Relaxed structures: Ti5MoIr6

Biaxial strain was applied to Ti5MoIr6 in the (010) plane. Positive strain is tensile. Indices refer to the conventional cell of the ordered crystal (Pm). The atoms and the rest of the lattice relaxed, so that the only stress is the imposed one.

Ti5MoIr6 (Pm), -1.5% biaxial strain in the (010) plane, relaxed in PBEsol:
{"group": "Pm", "cell": {"a": 5.326, "b": 4.49, "c": 7.309, "beta": 97.73}, "sites": [["Ir", "1a", 0.0551, 0, 0.7275], ["Ir", "1a", 0.3669, 0, 0.0647], ["Ir", "1a", 0.6615, 0, 0.414], ["Ir", "1b", 0.3342, 0.5, 0.5877], ["Ir", "1b", 0.63, 0.5, 0.9451], ["Ir", "1b", 0.9372, 0.5, 0.2719], ["Mo", "1a", 0.8825, 0, 0.0686], ["Ti", "1a", 0.1596, 0, 0.392], ["Ti", "1a", 0.5608, 0, 0.7585], ["Ti", "1b", 0.139, 0.5, 0.9185], ["Ti", "1b", 0.443, 0.5, 0.2532], ["Ti", "1b", 0.8301, 0.5, 0.5984]]}

Ti5MoIr6 (Pm), -0.75% biaxial strain in the (010) plane, relaxed in PBEsol:
{"group": "Pm", "cell": {"a": 5.367, "b": 4.461, "c": 7.365, "beta": 97.73}, "sites": [["Ir", "1a", 0.0548, 0, 0.7276], ["Ir", "1a", 0.3663, 0, 0.0648], ["Ir", "1a", 0.6604, 0, 0.4147], ["Ir", "1b", 0.335, 0.5, 0.5873], ["Ir", "1b", 0.63, 0.5, 0.9466], ["Ir", "1b", 0.9359, 0.5, 0.2719], ["Mo", "1a", 0.8835, 0, 0.0674], ["Ti", "1a", 0.1586, 0, 0.3924], ["Ti", "1a", 0.5602, 0, 0.7588], ["Ti", "1b", 0.1404, 0.5, 0.918], ["Ti", "1b", 0.4441, 0.5, 0.2531], ["Ti", "1b", 0.8308, 0.5, 0.5973]]}

Ti5MoIr6 (Pm), +0.75% biaxial strain in the (010) plane, relaxed in PBEsol:
{"group": "Pm", "cell": {"a": 5.448, "b": 4.403, "c": 7.476, "beta": 97.73}, "sites": [["Ir", "1a", 0.0542, 0, 0.7277], ["Ir", "1a", 0.3649, 0, 0.0654], ["Ir", "1a", 0.6583, 0, 0.4163], ["Ir", "1b", 0.3363, 0.5, 0.5863], ["Ir", "1b", 0.6304, 0.5, 0.949], ["Ir", "1b", 0.9332, 0.5, 0.272], ["Mo", "1a", 0.8856, 0, 0.0649], ["Ti", "1a", 0.1568, 0, 0.3934], ["Ti", "1a", 0.5578, 0, 0.7589], ["Ti", "1b", 0.1428, 0.5, 0.9177], ["Ti", "1b", 0.4473, 0.5, 0.2529], ["Ti", "1b", 0.8324, 0.5, 0.5955]]}

Ti5MoIr6 (Pm), +1.5% biaxial strain in the (010) plane, relaxed in PBEsol:
{"group": "Pm", "cell": {"a": 5.488, "b": 4.374, "c": 7.532, "beta": 97.73}, "sites": [["Ir", "1a", 0.0541, 0, 0.7277], ["Ir", "1a", 0.3643, 0, 0.0656], ["Ir", "1a", 0.6573, 0, 0.4172], ["Ir", "1b", 0.3368, 0.5, 0.5858], ["Ir", "1b", 0.6308, 0.5, 0.9499], ["Ir", "1b", 0.9319, 0.5, 0.2721], ["Mo", "1a", 0.8866, 0, 0.0636], ["Ti", "1a", 0.1561, 0, 0.394], ["Ti", "1a", 0.5562, 0, 0.7588], ["Ti", "1b", 0.1436, 0.5, 0.9178], ["Ti", "1b", 0.4492, 0.5, 0.2527], ["Ti", "1b", 0.8331, 0.5, 0.5947]]}

Ti5MoIr6 (Pm), +1.5% biaxial strain in the (010) plane, other dimensions held, relaxed in PBEsol:
{"group": "Pm", "cell": {"a": 5.488, "b": 4.432, "c": 7.532, "beta": 97.73}, "sites": [["Ir", "1a", 0.0542, 0, 0.7275], ["Ir", "1a", 0.3638, 0, 0.0651], ["Ir", "1a", 0.6572, 0, 0.4168], ["Ir", "1b", 0.337, 0.5, 0.5861], ["Ir", "1b", 0.6304, 0.5, 0.951], ["Ir", "1b", 0.9317, 0.5, 0.2722], ["Mo", "1a", 0.8859, 0, 0.065], ["Ti", "1a", 0.1555, 0, 0.3934], ["Ti", "1a", 0.5586, 0, 0.7603], ["Ti", "1b", 0.1448, 0.5, 0.9162], ["Ti", "1b", 0.4481, 0.5, 0.2527], ["Ti", "1b", 0.8329, 0.5, 0.5937]]}
